Relaxed structures: Na2LiTlCl6

One point defect at a time was put into Na2LiTlCl6: Na vacancy (site 1 of 2); Cl vacancy (site 1 of 2); Li-on-Tl antisite. The perfect cell has 40 atoms. Its lattice was held, and the atoms relaxed.

Na2LiTlCl6 (R3), relaxed in r2SCAN:
{"group": "R3", "cell": {"a": 6.667, "c": 20.016}, "sites": [["Cl", "9b", 0.0111, 0.647, 0.0682], ["Cl", "9b", 0.0155, 0.3414, 0.2545], ["Li", "3a", 0, 0, 0.675], ["Na", "3a", 0, 0, 0.4972], ["Na", "3a", 0, 0, 0.9996], ["Tl", "3a", 0, 0, 0.3199]]}

Na2LiTlCl6 (R3), relaxed in PBEsol:
{"group": "R3", "cell": {"a": 6.626, "c": 20.257}, "sites": [["Cl", "9b", 0.0094, 0.6437, 0.0674], ["Cl", "9b", 0.0196, 0.3447, 0.2562], ["Li", "3a", 0, 0, 0.6717], ["Na", "3a", 0, 0, 0.0003], ["Na", "3a", 0, 0, 0.4963], ["Tl", "3a", 0, 0, 0.3207]]}

A neutral Na vacancy (site 1 of 2) in Na2LiTlCl6 (R3), 40-atom cell, spin-polarized, relaxed in r2SCAN:
{"group": "R3", "cell": {"a": 13.334, "c": 20.016}, "sites": [["Cl", "9b", 0.0044, 0.8356, 0.7468], ["Cl", "9b", 0.0048, 0.6799, 0.9315], ["Cl", "9b", 0.0059, 0.186, 0.9287], ["Cl", "9b", 0.0098, 0.3395, 0.7453], ["Cl", "9b", 0.0124, 0.1622, 0.5999], ["Cl", "9b", 0.1634, 0.158, 0.4118], ["Cl", "9b", 0.1664, 0.6756, 0.7433], ["Cl", "9b", 0.175, 0.018, 0.2657], ["Li", "3a", 0, 0, 0.3288], ["Li", "9b", 0.1685, 0.8276, 0.6594], ["Na", "3a", 0, 0, 0.5036], ["Na", "9b", 0.0006, 0.4989, 0.0008], ["Na", "9b", 0.1642, 0.8294, 0.8353], ["Tl", "3a", 0, 0, 0.6817], ["Tl", "9b", 0.0064, 0.5055, 0.6807]]}

A neutral Na vacancy (site 1 of 2) in Na2LiTlCl6 (R3), 40-atom cell, spin-polarized, relaxed in PBEsol:
{"group": "R3", "cell": {"a": 13.252, "c": 20.257}, "sites": [["Cl", "9b", 0.0039, 0.6812, 0.9324], ["Cl", "9b", 0.0045, 0.1881, 0.93], ["Cl", "9b", 0.008, 0.8367, 0.7442], ["Cl", "9b", 0.0109, 0.339, 0.744], ["Cl", "9b", 0.0127, 0.1624, 0.5999], ["Cl", "9b", 0.1624, 0.1559, 0.4102], ["Cl", "9b", 0.1657, 0.6771, 0.7426], ["Cl", "9b", 0.1736, 0.0189, 0.2666], ["Li", "3a", 0, 0, 0.3311], ["Li", "9b", 0.1684, 0.8291, 0.6623], ["Na", "3a", 0, 0, 0.5037], ["Na", "9b", 0.0013, 0.4997, 0.0001], ["Na", "9b", 0.1647, 0.8299, 0.8365], ["Tl", "3a", 0, 0, 0.6801], ["Tl", "9b", 0.007, 0.5053, 0.68]]}

A neutral Cl vacancy (site 1 of 2) in Na2LiTlCl6 (R3), 40-atom cell, spin-polarized, relaxed in r2SCAN:
39
Lattice="0 -7.6985 -6.6719 -6.6671 3.8492 -6.6719 6.6671 3.8492 -6.6719" pbc="T T T"
Na 3.225 -1.86 -16.648
Na -3.232 -1.847 -16.643
Na 0.017 3.754 -16.609
Cl 1.204 -1.793 -14.73
Cl -2.226 -0.099 -14.688
Cl 0.969 1.971 -14.687
Li -0.003 0 -13.488
Na -3.213 1.973 -13.177
Tl 3.281 -1.973 -13.082
Tl -3.343 -1.902 -13.074
Tl 0.069 3.896 -13.096
Cl 2.225 -3.904 -11.762
Cl -1.097 -1.766 -11.801
Cl -4.562 0.022 -11.827
Cl 2.304 3.953 -11.815
Cl -1.051 5.785 -11.776
Cl -4.483 -3.745 -11.732
Cl 5.511 -1.994 -11.725
Cl 2.136 -0.088 -11.746
Cl -0.958 1.953 -11.736
Na -0.085 0.166 -9.958
Cl 1.229 -5.561 -8.053
Cl -2.088 0.021 -8.121
Cl -5.48 1.745 -8.103
Cl 1.214 1.695 -8.111
Cl 4.223 3.893 -8.051
Cl -2.43 3.959 -8.059
Cl -2.19 -4.1 -8.021
Cl 4.624 0.088 -8.035
Li -3.238 1.829 -6.94
Li 3.292 1.847 -6.86
Na -0.007 3.82 -6.767
Na -3.295 -1.964 -6.673
Li -0.176 -4.175 -6.55
Tl -0.046 0.108 -6.145
Cl -1.015 -2.284 -5.178
Cl 2.473 0.166 -5.056
Cl -1.383 2.13 -5.087
Na 0.01 -0.001 -0.127

A neutral Cl vacancy (site 1 of 2) in Na2LiTlCl6 (R3), 40-atom cell, spin-polarized, relaxed in PBEsol:
39
Lattice="0 -7.6512 -6.7522 -6.6262 3.8256 -6.7522 6.6262 3.8256 -6.7522" pbc="T T T"
Na -3.198 -1.842 -16.833
Na 3.188 -1.828 -16.819
Na 0.003 3.717 -16.808
Cl 1.192 -1.754 -14.877
Cl -2.192 -0.104 -14.854
Cl 0.965 1.948 -14.853
Li 0.001 0.014 -13.581
Tl -3.31 -1.899 -13.262
Na -3.207 1.951 -13.345
Tl 0.068 3.872 -13.292
Tl 3.262 -1.961 -13.245
Cl -4.45 -3.789 -11.982
Cl -1.089 -1.74 -11.964
Cl -4.554 -0.014 -12.001
Cl 2.276 3.966 -11.976
Cl -1.091 5.755 -11.999
Cl 2.233 -3.919 -11.944
Cl 5.491 -1.994 -11.904
Cl 2.103 -0.097 -11.904
Cl -0.93 1.913 -11.929
Na -0.13 0.197 -10.042
Cl 1.235 -5.508 -8.158
Cl 1.233 1.625 -8.161
Cl -5.428 1.716 -8.212
Cl -2.409 3.923 -8.156
Cl -2.157 -4.079 -8.09
Cl -2.07 0.072 -8.137
Cl 4.588 0.087 -8.124
Cl 4.155 3.864 -8.149
Li 3.299 1.839 -6.855
Li -3.254 1.873 -6.91
Na 0.006 3.786 -6.864
Na -3.268 -1.945 -6.734
Li -0.142 -4.16 -6.623
Tl -0.061 0.15 -6.178
Cl -0.963 -2.28 -5.28
Cl 2.466 0.161 -5.121
Cl -1.404 2.173 -5.132
Na -0.004 -0.001 -0.205

A neutral Li-on-Tl antisite in Na2LiTlCl6 (R3), 40-atom cell, relaxed in r2SCAN:
40
Lattice="0 -7.6985 -6.6719 -6.6671 3.8492 -6.6719 6.6671 3.8492 -6.6719" pbc="T T T"
Na 3.043 -1.91 -16.556
Cl 1.17 -1.712 -14.661
Cl 1.095 2.147 -14.703
Cl -2.128 -0.166 -14.621
Li 0.092 0.2 -13.569
Na 6.527 -3.773 -13.277
Na -3.31 1.906 -13.209
Na 3.414 1.882 -13.118
Tl -0.066 3.873 -13.066
Tl 3.308 -1.983 -13.048
Tl -3.265 -1.81 -12.925
Cl 2.165 -3.962 -11.832
Cl 2.195 -0.057 -11.775
Cl -0.915 1.769 -11.779
Cl -4.426 -3.878 -11.721
Cl 2.159 3.981 -11.744
Cl -1.087 5.736 -11.664
Cl -1.081 -2.123 -11.643
Cl 5.395 -1.988 -11.588
Cl -4.219 -0.036 -11.397
Na 0.249 -0.146 -9.967
Na 3.283 -5.739 -9.95
Cl 1.212 -1.961 -8.257
Cl -2.269 -4.056 -8.086
Cl 1.077 1.606 -8.101
Cl -5.731 1.879 -8.112
Cl 4.184 3.921 -8.062
Cl 4.584 0.064 -8.018
Cl -2.469 3.985 -7.991
Cl 1.269 -5.576 -7.809
Cl -2.173 0.618 -7.502
Li -0.066 -3.552 -7.164
Na 0.052 3.798 -6.953
Li -3.906 2.467 -6.899
Li 3.058 1.745 -6.814
Li 0.707 -0.424 -6.563
Cl -1.364 1.304 -5.807
Cl -0.781 -2.045 -5.427
Cl 2.367 0.149 -5.09
Na -0.111 -3.748 -3.43

A neutral Li-on-Tl antisite in Na2LiTlCl6 (R3), 40-atom cell, relaxed in PBEsol:
40
Lattice="0 -7.6512 -6.7522 -6.6262 3.8256 -6.7522 6.6262 3.8256 -6.7522" pbc="T T T"
Na 3.027 -1.826 -16.741
Cl 1.16 -1.681 -14.845
Cl -2.1 -0.187 -14.794
Cl 1.076 2.107 -14.827
Li 0.072 0.139 -13.615
Na 6.487 -3.745 -13.52
Na -3.28 1.888 -13.38
Tl 3.287 -1.965 -13.255
Tl -0.084 3.848 -13.265
Na 3.389 1.889 -13.231
Tl -3.26 -1.814 -13.112
Cl 2.184 -3.948 -12.032
Cl 2.139 -0.072 -11.952
Cl 2.169 4.092 -11.958
Cl -1.039 -2.037 -11.864
Cl -0.893 1.783 -11.922
Cl -1.132 5.719 -11.906
Cl -4.437 -3.811 -11.849
Cl 5.396 -1.924 -11.839
Cl -4.247 -0.037 -11.617
Na 6.493 0.109 -10.214
Na 3.261 -5.731 -10.054
Na 0.299 -0.179 -10.043
Cl 1.179 -1.987 -8.3
Cl -2.251 -3.997 -8.152
Cl 1.099 1.562 -8.164
Cl -5.67 1.839 -8.21
Cl 4.141 3.91 -8.202
Cl 4.531 0.068 -8.13
Cl -2.511 3.898 -8.014
Cl 1.264 -5.539 -7.943
Cl -2.108 0.616 -7.558
Li -0.057 -3.574 -7.138
Na 0.056 3.77 -7.076
Li 3.073 1.749 -6.85
Li -3.927 2.322 -6.815
Li 0.708 -0.429 -6.633
Cl -1.295 1.289 -5.865
Cl -0.775 -2.014 -5.466
Cl 2.359 0.157 -5.162
